Hexagonal Gd3NbSb5 from first principles

The starting structure is that of La3ZrSb5 (P63/mcm), with La replaced by Gd, and Zr replaced by Nb.

Method
VASP relaxed the atoms and the lattice in PBE+U, with PBE PAW potentials (Nb_pv, Sb, Gd), a 520 eV cutoff, Gaussian smearing of 0.1 eV, U = 6 eV on Gd f and 3×3×4 k-points along the computed cell's own vectors. The spins are collinear and spin–orbit coupling is left out, so no moment has an orbital part. An atom's moment is the part within a sphere round it, so the atoms' moments needn't add up to the cell's. In a test, a search of spin orders like the one below ended with antiparallel spins for three in four known antiferromagnets, and with parallel ones for seven in eight ferromagnets.

Computing times, on virtual CPUs of a shared Intel Xeon server
Method | k-points | Work | Runs | Total CPU time
PBE+U (VASP) | 3×3×4 | 1 cell of 18 atoms, relaxed | 7 | 24 h
A total includes any relaxation, mostly from another method's geometry, and further runs for band edges, spin states, other properties or references, whose cells and meshes can differ.

The PBE+U formation energy is against the pure elements, each relaxed by the same method, and has no fitted corrections. In a test on known compounds, such values lay typically 0.05 eV per atom from measured enthalpies, and over 0.18 in one case of ten. It doesn't show whether the crystal is stable against other compounds.

Results
Net spin moment of the 18-atom cell: PBE+U gives 14.45 μB
Formation energy: PBE+U gives −0.757 eV/atom
Volume: PBE+U gives 26.02 Å³ per atom

In PBE+U the state given has antiparallel spins that don't cancel, and no gap or one of under 0.1 eV. Its spins started with sizes of 7 μB on Gd. The crystal was first relaxed from a start with parallel spins, and two other patterns of signs were then tried at that geometry. The lower lay 4 meV per atom of Gd below the first state, so it was relaxed in its turn and is the one given. The first had parallel spins, with a net moment of 42.74 μB for this cell. So small a difference leaves the true order open. The relaxation kept the symmetry of the atoms and their starting spins. Any distortions of under 0.02 Å were then averaged out.

Structure
The crystal is hexagonal (P63/mcm). Its 18-atom cell in extended XYZ format, in Å:
18
Lattice="9.3254 0 0 -4.6627 8.0761 0 0 0 6.2198" pbc="T T T"
Nb 0 0 0
Nb 0 0 3.11
Sb 4.663 2.692 3.11
Sb 0 5.384 0
Sb 6.868 0 4.665
Sb 3.434 5.948 1.555
Sb 0 5.384 3.11
Sb 4.663 2.692 0
Sb 2.457 0 1.555
Sb 1.229 2.128 4.665
Sb -3.434 5.948 4.665
Sb -1.229 2.128 1.555
Gd 3.559 0 4.665
Gd 1.78 3.083 1.555
Gd -2.883 4.994 1.555
Gd -1.78 3.083 4.665
Gd 2.883 4.994 4.665
Gd 5.766 0 1.555

Spin moments in μB, in the same order of atoms:
PBE+U: 0.08 0.08 −0.01 −0.01 −0.02 −0.02 −0.01 −0.01 −0.02 −0.02 0.01 0.01 6.92 6.92 −6.93 −6.93 6.92 6.92